Relaxed structures: ZrCoSb

In ZrCoSb, one Sb atom in 8 was replaced by Si, S or Sn. All runs used one cell of 24 atoms, in which the atoms and the lattice relaxed.

Si substituting for Sb in ZrCoSb (F-43m), 1 in 8, spin-polarized, relaxed in r2SCAN (VASP):
{"group": "F-43m", "cell": {"a": 12.069}, "sites": [["Co", "16e", 0.1244, 0.1244, 0.1244], ["Co", "16e", 0.1276, 0.1276, 0.6276], ["Sb", "4c", 0.25, 0.25, 0.25], ["Sb", "24f", 0, 0, 0.2499], ["Si", "4d", 0.25, 0.25, 0.75], ["Zr", "4a", 0, 0, 0], ["Zr", "4b", 0, 0, 0.5], ["Zr", "24g", 0.0065, 0.25, 0.75]]}

Si substituting for Sb in ZrCoSb (F-43m), 1 in 8, spin-polarized, relaxed in PBEsol (VASP):
{"group": "F-43m", "cell": {"a": 11.988}, "sites": [["Co", "16e", 0.1244, 0.1244, 0.1244], ["Co", "16e", 0.1275, 0.1275, 0.6275], ["Sb", "4c", 0.25, 0.25, 0.25], ["Sb", "24f", 0, 0, 0.2499], ["Si", "4d", 0.25, 0.25, 0.75], ["Zr", "4a", 0, 0, 0], ["Zr", "4b", 0, 0, 0.5], ["Zr", "24g", 0.006, 0.25, 0.75]]}

S substituting for Sb in ZrCoSb (F-43m), 1 in 8, relaxed in r2SCAN (VASP):
{"group": "F-43m", "cell": {"a": 12.053}, "sites": [["Co", "16e", 0.1253, 0.1253, 0.1253], ["Co", "16e", 0.1273, 0.1273, 0.6273], ["S", "4d", 0.25, 0.25, 0.75], ["Sb", "4c", 0.25, 0.25, 0.25], ["Sb", "24f", 0, 0, 0.249], ["Zr", "4a", 0, 0, 0], ["Zr", "4b", 0, 0, 0.5], ["Zr", "24g", 0.0033, 0.25, 0.75]]}

S substituting for Sb in ZrCoSb (F-43m), 1 in 8, relaxed in PBEsol (VASP):
{"group": "F-43m", "cell": {"a": 11.966}, "sites": [["Co", "16e", 0.1252, 0.1252, 0.1252], ["Co", "16e", 0.1282, 0.1282, 0.6282], ["S", "4d", 0.25, 0.25, 0.75], ["Sb", "4c", 0.25, 0.25, 0.25], ["Sb", "24f", 0, 0, 0.2493], ["Zr", "4a", 0, 0, 0], ["Zr", "4b", 0, 0, 0.5], ["Zr", "24g", 0.0035, 0.25, 0.75]]}

Sn substituting for Sb in ZrCoSb (F-43m), 1 in 8, spin-polarized, relaxed in r2SCAN (VASP):
{"group": "F-43m", "cell": {"a": 12.143}, "sites": [["Co", "16e", 0.1238, 0.1238, 0.6238], ["Co", "16e", 0.1248, 0.1248, 0.1248], ["Sb", "4c", 0.25, 0.25, 0.25], ["Sb", "24f", 0, 0, 0.25], ["Sn", "4d", 0.25, 0.25, 0.75], ["Zr", "4a", 0, 0, 0], ["Zr", "4b", 0, 0, 0.5], ["Zr", "24g", 0.0007, 0.25, 0.75]]}

Sn substituting for Sb in ZrCoSb (F-43m), 1 in 8, spin-polarized, relaxed in PBEsol (VASP):
{"group": "F-43m", "cell": {"a": 12.059}, "sites": [["Co", "16e", 0.1238, 0.1238, 0.6238], ["Co", "16e", 0.1248, 0.1248, 0.1248], ["Sb", "4c", 0.25, 0.25, 0.25], ["Sb", "24f", 0, 0, 0.2499], ["Sn", "4d", 0.25, 0.25, 0.75], ["Zr", "4a", 0, 0, 0], ["Zr", "4b", 0, 0, 0.5], ["Zr", "24g", 0.0007, 0.25, 0.75]]}
